Relaxed structures: In4Ga2P3As3

One point defect at a time was put into In4Ga2P3As3: P vacancy (site 3 of 3); Ga-on-In antisite (site 3 of 4). The perfect cell has 36 atoms. Its lattice was held, and the atoms relaxed.

A neutral P vacancy (site 3 of 3) in In4Ga2P3As3 (Cm), 36-atom cell, relaxed in r2SCAN:
35
Lattice="8.2966 -4.1348 -0.0013 2.0731 6.2022 8.7817 2.0731 -6.2022 8.7817" pbc="T T T"
Ga 0.165 -0.007 0.118
As 4.391 -2.066 1.589
In 2.087 -2.114 2.894
In 6.615 -2.032 3.069
As 1.945 0.04 4.358
P 6.353 -4.143 4.553
P 6.373 0.066 4.569
In 4.136 0.078 5.843
In 4.145 -4.181 5.925
Ga 8.324 -4.133 5.86
Ga 8.364 0.05 5.891
As 8.348 -6.219 7.243
As 8.381 -2.059 7.255
P 4.08 -6.273 7.388
P 4.078 -2.033 7.363
P 4.078 2.089 7.422
Ga 2.077 -1.595 8.457
Ga 2.081 2.119 8.738
In 6.213 -6.196 8.804
In 6.234 -2.078 8.795
In 6.277 2.087 8.765
P 10.272 -4.053 10.079
P 10.421 -0.043 10.099
As 6.275 0.009 10.337
As 5.942 -4.135 10.372
In 3.331 -4.343 11.28
In 4.024 -0.106 11.667
In 8.243 -4.13 11.755
In 8.469 -0.013 11.803
As 3.974 -2.285 13.085
As 4.06 1.996 13.214
P 8.436 -2.092 13.311
In 6.168 -2.109 14.59
Ga 10.407 -2.133 14.672
As 10.581 -4.121 16.139

A neutral P vacancy (site 3 of 3) in In4Ga2P3As3 (Cm), 36-atom cell, relaxed in PBEsol:
35
Lattice="8.2682 -4.1221 0 2.0674 6.1832 8.7433 2.0674 -6.1832 8.7433" pbc="T T T"
Ga 0.175 0.007 0.135
As 4.377 -2.054 1.581
In 2.081 -2.106 2.889
In 6.574 -2.018 3.075
As 1.945 0.062 4.319
P 6.336 -4.131 4.535
P 6.356 0.077 4.555
Ga 8.309 -4.12 5.836
In 4.122 0.083 5.819
In 4.137 -4.167 5.903
Ga 8.351 0.051 5.866
As 8.318 -6.2 7.211
As 8.356 -2.052 7.226
P 4.075 -2.024 7.326
P 4.065 -6.257 7.353
P 4.07 2.088 7.39
Ga 2.075 -1.606 8.437
Ga 2.079 2.114 8.705
In 6.259 2.081 8.726
In 6.19 -6.167 8.765
In 6.215 -2.073 8.759
P 10.238 -4.035 10.045
P 10.39 -0.036 10.061
As 5.902 -4.119 10.341
As 6.254 0.011 10.296
In 3.275 -4.351 11.17
In 4.008 -0.122 11.624
In 8.213 -4.114 11.702
In 8.445 -0.012 11.755
As 3.964 -2.321 13.002
As 4.052 1.983 13.156
P 8.408 -2.085 13.254
In 6.144 -2.104 14.516
Ga 10.372 -2.129 14.613
As 10.561 -4.108 16.08

A neutral Ga-on-In antisite (site 3 of 4) in In4Ga2P3As3 (Cm), 36-atom cell, relaxed in r2SCAN:
36
Lattice="8.2966 -4.1348 -0.0013 2.0731 6.2022 8.7817 2.0731 -6.2022 8.7817" pbc="T T T"
As 4.183 -2.061 1.532
In 1.945 -2.057 2.862
In 6.354 -2.068 2.995
As 1.968 0.017 4.443
P 6.336 -4.15 4.5
P 6.323 0.015 4.501
In 4.172 -4.12 5.927
Ga 8.279 -4.122 5.882
In 4.16 -0.015 5.928
Ga 8.258 -0.007 5.891
As 8.423 -6.205 7.236
As 8.255 -2.067 7.31
P 4.065 -6.205 7.403
P 4.021 2.07 7.403
P 4.176 -2.068 7.476
In 6.252 -6.184 8.743
Ga 2.12 -2.068 8.742
Ga 10.321 -2.067 8.733
Ga 6.216 -2.068 8.751
In 6.199 2.05 8.758
P 10.339 -8.273 10.04
P 10.336 -4.132 10.039
P 10.327 0.001 10.036
As 6.265 -4.027 10.216
As 6.252 -0.113 10.223
In 4.059 -4.127 11.612
In 4.046 -0.019 11.623
In 8.405 -4.116 11.749
In 8.398 -0.018 11.747
As 4.01 -2.079 13.224
As 4.064 2.062 13.206
P 8.414 -2.067 13.3
Ga 10.382 -2.074 14.644
In 6.212 -2.068 14.68
As 10.439 -4.132 16.031
Ga 4.143 0 17.513

A neutral Ga-on-In antisite (site 3 of 4) in In4Ga2P3As3 (Cm), 36-atom cell, relaxed in PBEsol:
36
Lattice="8.2682 -4.1221 0 2.0674 6.1832 8.7433 2.0674 -6.1832 8.7433" pbc="T T T"
As 4.17 -2.055 1.528
In 1.935 -2.05 2.848
In 6.336 -2.061 2.985
As 1.964 0.017 4.423
P 6.313 -4.138 4.48
P 6.3 0.015 4.48
In 4.161 -4.107 5.902
Ga 8.249 -4.108 5.859
In 4.149 -0.015 5.902
Ga 8.229 -0.007 5.868
As 8.396 -6.186 7.205
As 8.228 -2.061 7.279
P 4.054 -6.186 7.37
P 4.162 -2.061 7.441
P 4.011 2.064 7.369
In 6.231 -6.166 8.704
Ga 2.114 -2.061 8.708
Ga 6.195 -2.062 8.71
Ga 10.288 -2.061 8.698
In 6.177 2.044 8.721
P 10.304 -8.248 9.998
P 10.301 -4.119 9.997
P 10.292 0.001 9.993
As 6.247 -4.016 10.173
As 6.233 -0.112 10.18
In 4.046 -4.115 11.559
In 4.033 -0.018 11.571
In 8.38 -4.104 11.7
In 8.373 -0.017 11.698
As 4.054 2.056 13.147
As 4 -2.073 13.165
P 8.385 -2.06 13.24
In 6.196 -2.061 14.615
Ga 10.346 -2.068 14.582
As 10.405 -4.12 15.964
Ga 4.133 0 17.441
